Relaxed structures: BaPdSi

In BaPdSi, every Pd atom was replaced by Ni or Rh. Each began in the structure of BaPdSi, and the atoms and the lattice relaxed within its symmetry.

BaPdSi (P213), relaxed in r2SCAN (VASP):
{"group": "P2_13", "cell": {"a": 6.703}, "sites": [["Ba", "4a", 0.1135, 0.1135, 0.1135], ["Pd", "4a", 0.1551, 0.3449, 0.6551], ["Si", "4a", 0.0954, 0.5954, 0.9046]]}

BaPdSi (P213), relaxed in PBEsol (VASP):
{"group": "P2_13", "cell": {"a": 6.629}, "sites": [["Ba", "4a", 0.1136, 0.1136, 0.1136], ["Pd", "4a", 0.1563, 0.3437, 0.6563], ["Si", "4a", 0.0948, 0.5948, 0.9052]]}

BaNiSi (P213), relaxed in PBEsol (VASP):
{"group": "P2_13", "cell": {"a": 6.394}, "sites": [["Ba", "4a", 0.1047, 0.1047, 0.1047], ["Ni", "4a", 0.1531, 0.3469, 0.6531], ["Si", "4a", 0.1004, 0.6005, 0.8995]]}

BaRhSi (P213), relaxed in PBEsol (VASP):
{"group": "P2_13", "cell": {"a": 6.57}, "sites": [["Ba", "4a", 0.1037, 0.1037, 0.1037], ["Rh", "4a", 0.1566, 0.3434, 0.6566], ["Si", "4a", 0.1008, 0.6008, 0.8992]]}

BaNiSi (P213), held on the lattice of BaPdSi, relaxed in r2SCAN (VASP):
{"group": "P2_13", "cell": {"a": 6.703}, "sites": [["Ba", "4a", 0.1028, 0.1028, 0.1028], ["Ni", "4a", 0.149, 0.351, 0.649], ["Si", "4a", 0.103, 0.603, 0.897]]}

BaNiSi (P213), held on the lattice of BaPdSi, relaxed in PBEsol (VASP):
{"group": "P2_13", "cell": {"a": 6.629}, "sites": [["Ba", "4a", 0.1027, 0.1027, 0.1027], ["Ni", "4a", 0.1501, 0.3499, 0.6501], ["Si", "4a", 0.1029, 0.6029, 0.8971]]}
